Relaxed structures: V2AlC

The amount of Cu in V2AlC was varied, by putting it in place of one Al atom in cells of 32 and 16 atoms. In each cell the atoms and the lattice relaxed.

V2AlC (P63/mmc), relaxed in LDA (GPAW):
{"group": "P6_3/mmc", "cell": {"a": 2.861, "c": 12.914}, "sites": [["Al", "2c", "1/3", "2/3", 0.25], ["C", "2a", 0, 0, 0], ["V", "4f", "1/3", "2/3", 0.5853]]}

Cu substituting for Al in V2AlC (P63/mmc), 12.5% Cu, relaxed in r2SCAN (our DFT code):
{"group": "P-6m2", "cell": {"a": 5.76, "c": 13.131}, "sites": [["Al", "1f", "2/3", "1/3", 0.5], ["Al", "3j", 0.5008, 0.0016, 0], ["Al", "3k", 0.1667, 0.3333, 0.5], ["C", "2h", "1/3", "2/3", 0.2483], ["C", "6n", 0.3333, 0.1667, 0.2495], ["Cu", "1a", 0, 0, 0], ["V", "2g", 0, 0, 0.3349], ["V", "2i", "2/3", "1/3", 0.1654], ["V", "6n", 0.0005, 0.5003, 0.3352], ["V", "6n", 0.166, 0.3319, 0.1643]]}

Cu substituting for Al in V2AlC (P63/mmc), 12.5% Cu, relaxed in PBEsol (our DFT code):
{"group": "P-6m2", "cell": {"a": 5.747, "c": 13.031}, "sites": [["Al", "1f", "2/3", "1/3", 0.5], ["Al", "3j", 0.5009, 0.0018, 0], ["Al", "3k", 0.1666, 0.3332, 0.5], ["C", "2h", "1/3", "2/3", 0.2485], ["C", "6n", 0.3334, 0.1667, 0.2495], ["Cu", "1a", 0, 0, 0], ["V", "2g", 0, 0, 0.3344], ["V", "2i", "2/3", "1/3", 0.1658], ["V", "6n", 0.0005, 0.5002, 0.3347], ["V", "6n", 0.166, 0.3321, 0.1648]]}

Cu substituting for Al in V2AlC (P63/mmc), 12.5% Cu, relaxed in HSE06 (our DFT code):
{"group": "P-6m2", "cell": {"a": 5.722, "c": 13.065}, "sites": [["Al", "1f", "2/3", "1/3", 0.5], ["Al", "3j", 0.5005, 0.0011, 0], ["Al", "3k", 0.1667, 0.3333, 0.5], ["C", "2h", "1/3", "2/3", 0.2484], ["C", "6n", 0.3333, 0.1666, 0.2496], ["Cu", "1a", 0, 0, 0], ["V", "2g", 0, 0, 0.3347], ["V", "2i", "2/3", "1/3", 0.1658], ["V", "6n", 0.0003, 0.5002, 0.3351], ["V", "6n", 0.1661, 0.3321, 0.165]]}

Cu substituting for Al in V2AlC (P63/mmc), 12.5% Cu, relaxed in HISS (our DFT code):
{"group": "P-6m2", "cell": {"a": 5.675, "c": 13.053}, "sites": [["Al", "1f", "2/3", "1/3", 0.5], ["Al", "3j", 0.5004, 0.0007, 0], ["Al", "3k", 0.1667, 0.3333, 0.5], ["C", "2h", "1/3", "2/3", 0.2483], ["C", "6n", 0.3334, 0.1667, 0.2497], ["Cu", "1a", 0, 0, 0], ["V", "2g", 0, 0, 0.3353], ["V", "2i", "2/3", "1/3", 0.1655], ["V", "6n", 0.0004, 0.5002, 0.3355], ["V", "6n", 0.1659, 0.3318, 0.1647]]}

Cu substituting for Al in V2AlC (P63/mmc), 25% Cu, relaxed in r2SCAN (our DFT code):
16
Lattice="2.8817 0 0 -1.4409 2.4956 0 0 0 26.006" pbc="T T T"
C 0 0 0.101
V 1.441 0.832 1.197
Cu 0 1.664 3.251
V 1.441 0.832 5.304
C 0 0 6.401
V 0 1.664 7.53
Al 1.441 0.832 9.695
V 0 1.664 11.847
C 0 0 12.975
V 1.441 0.832 14.102
Al 0 1.664 16.254
V 1.441 0.832 18.406
C 0 0 19.533
V 0 1.664 20.66
Al 1.441 0.832 22.812
V 0 1.664 24.978

Cu substituting for Al in V2AlC (P63/mmc), 25% Cu, relaxed in PBEsol (our DFT code):
16
Lattice="2.8741 0 0 -1.437 2.489 0 0 0 25.8175" pbc="T T T"
C 0 0 0.101
V 1.437 0.83 1.188
Cu 0 1.659 3.227
V 1.437 0.83 5.266
C 0 0 6.353
V 0 1.659 7.466
Al 1.437 0.83 9.622
V 0 1.659 11.768
C 0 0 12.879
V 1.437 0.83 13.99
Al 0 1.659 16.136
V 1.437 0.83 18.282
C 0 0 19.393
V 0 1.659 20.504
Al 1.437 0.83 22.65
V 0 1.659 24.806

Cu substituting for Al in V2AlC (P63/mmc), 25% Cu, relaxed in LDA (GPAW):
16
Lattice="2.8572 0 0 -1.4286 2.4744 0 0 0 25.5692" pbc="T T T"
C 0 0 0.112
V 1.429 0.825 1.191
Cu 0 1.65 3.196
V 1.429 0.825 5.202
C 0 0 6.281
V 0 1.65 7.385
Al 1.429 0.825 9.521
V 0 1.65 11.647
C 0 0 12.75
V 1.429 0.825 13.853
Al 0 1.65 15.981
V 1.429 0.825 18.108
C 0 0 19.212
V 0 1.65 20.315
Al 1.429 0.825 22.44
V 0 1.65 24.577

Cu substituting for Al in V2AlC (P63/mmc), 25% Cu, relaxed in HSE06 (our DFT code):
16
Lattice="2.8605 0 0 -1.4302 2.4772 0 0 0 25.9485" pbc="T T T"
C 0 0 0.067
V 1.43 0.826 1.146
Cu 0 1.651 3.244
V 1.43 0.826 5.341
C 0 0 6.42
V 0 1.651 7.545
Al 1.43 0.826 9.701
V 0 1.651 11.839
C 0 0 12.958
V 1.43 0.826 14.078
Al 0 1.651 16.218
V 1.43 0.826 18.358
C 0 0 19.478
V 0 1.651 20.597
Al 1.43 0.826 22.735
V 0 1.651 24.891

Cu substituting for Al in V2AlC (P63/mmc), 25% Cu, relaxed in HISS (our DFT code):
16
Lattice="2.839 0 0 -1.4195 2.4586 0 0 0 25.9093" pbc="T T T"
C 0 0 0.064
V 1.419 0.82 1.142
Cu 0 1.639 3.239
V 1.419 0.82 5.336
C 0 0 6.413
V 0 1.639 7.545
Al 1.419 0.82 9.689
V 0 1.639 11.821
C 0 0 12.941
V 1.419 0.82 14.06
Al 0 1.639 16.193
V 1.419 0.82 18.326
C 0 0 19.446
V 0 1.639 20.566
Al 1.419 0.82 22.697
V 0 1.639 24.841
